Relaxed structures: InAu7O4

One point defect at a time was put into InAu7O4: Au vacancy (site 4 of 4); O interstitial; H interstitial. The perfect cell has 36 atoms. Its lattice was held, and the atoms relaxed.

A neutral Au vacancy (site 4 of 4) in InAu7O4 (C2/m), 36-atom cell, relaxed in PBE:
{"group": "C2/m", "cell": {"a": 7.105, "b": 19.82, "c": 9.966, "beta": 98.6}, "sites": [["Au", "2b", 0, 0.5, 0], ["Au", "2c", 0, 0, 0.5], ["Au", "4g", 0, 0.1689, 0], ["Au", "4g", 0, 0.3318, 0], ["Au", "4h", 0, 0.3376, 0.5], ["Au", "8j", 0.2239, 0.4191, 0.7704], ["Au", "8j", 0.2256, 0.2533, 0.7632], ["Au", "8j", 0.2281, 0.0836, 0.7614], ["In", "2d", 0, 0.5, 0.5], ["In", "4h", 0, 0.1641, 0.5], ["O", "4i", 0.2266, 0.5, 0.8946], ["O", "4i", 0.2406, 0, 0.6407], ["O", "8j", 0.2264, 0.1679, 0.8851], ["O", "8j", 0.2376, 0.3369, 0.644]]}

A neutral O interstitial in InAu7O4 (C2/m), 36-atom cell, relaxed in PBE:
37
Lattice="1.0636 0 -7.0245 9.9659 0 0.0023 -0.5318 -9.9098 3.5123" pbc="T T T"
Au 8.304 -1.684 -5.122
O 9.565 -3.346 -4.99
O 4.425 -1.422 -4.657
Au 5.874 -3.641 -4.017
Au 2.801 -2.623 -3.84
In 5.661 -6.545 -3.593
Au 0.585 -6.661 -3.474
Au 10.336 -3.444 -3.021
O 6.621 -3.397 -2.098
Au 7.815 -1.767 -2.068
Au 7.913 -4.959 -1.954
O 9.041 -0.083 -2
O 3.798 -6.61 -1.908
O 6.557 -9.903 -1.752
Au 7.863 -8.269 -1.798
Au 2.492 -8.212 -1.757
O 9.147 -6.638 -1.841
O 1.226 -9.812 -1.712
Au 2.072 -0.945 -1.726
Au 2.44 -5.107 -1.505
O 1.194 -3.512 -1.13
In 4.687 -9.533 -0.512
Au 5.024 -6.686 -0.255
Au 9.851 -9.821 -0.149
Au 0.023 -6.661 0.079
In 3.332 -2.039 0.326
Au 9.857 -3.495 0.448
O 3.988 -3.925 1.131
O 4.009 -9.45 1.481
Au 7.325 -8.319 1.452
O 6.131 -6.675 1.469
Au 2.39 -5.126 1.63
Au 7.367 -5.056 1.717
Au 2.44 -8.13 1.763
O 0.936 -6.655 1.96
Au 4.847 -9.76 3.296
Au 9.309 -9.867 3.451

A neutral H interstitial in InAu7O4 (C2/m), 36-atom cell, relaxed in PBE:
37
Lattice="1.0636 0 -7.0245 9.9659 0 0.0023 -0.5318 -9.9098 3.5123" pbc="T T T"
Au 1.15 0 -6.973
O 7.192 0 -5.456
O 9.619 -3.288 -5.365
Au 8.426 -1.631 -5.447
O 4.474 -3.238 -5.182
Au 3.133 -4.79 -5.072
Au 3.225 -1.624 -5.079
O 1.952 0 -5.058
In 5.291 -6.649 -3.708
Au 5.596 -3.282 -3.485
Au 0.582 0 -3.461
Au 10.438 -6.504 -3.447
Au 10.415 -3.39 -3.447
In 6.178 0 -3.396
H 3.99 0 -2.538
Au 7.894 -8.278 -1.934
O 9.087 -6.622 -1.853
Au 7.854 -4.964 -1.843
O 6.687 -3.303 -1.759
Au 7.99 -1.708 -1.812
O 9.204 0 -1.84
O 3.943 -6.672 -1.67
O 3.515 0 -1.661
Au 2.693 -8.286 -1.567
Au 2.602 -5.12 -1.56
Au 2.384 -1.776 -1.612
O 1.278 -3.519 -1.54
In 4.76 -3.26 -0.196
Au 4.915 0 -0.077
Au 5.064 -6.628 0.027
Au 9.883 -6.52 0.066
Au 9.906 -3.406 0.066
Au 7.459 -8.201 1.7
Au 7.322 -4.946 1.669
O 6.155 -6.606 1.753
Au 1.852 -8.134 1.9
O 0.746 -6.391 1.972
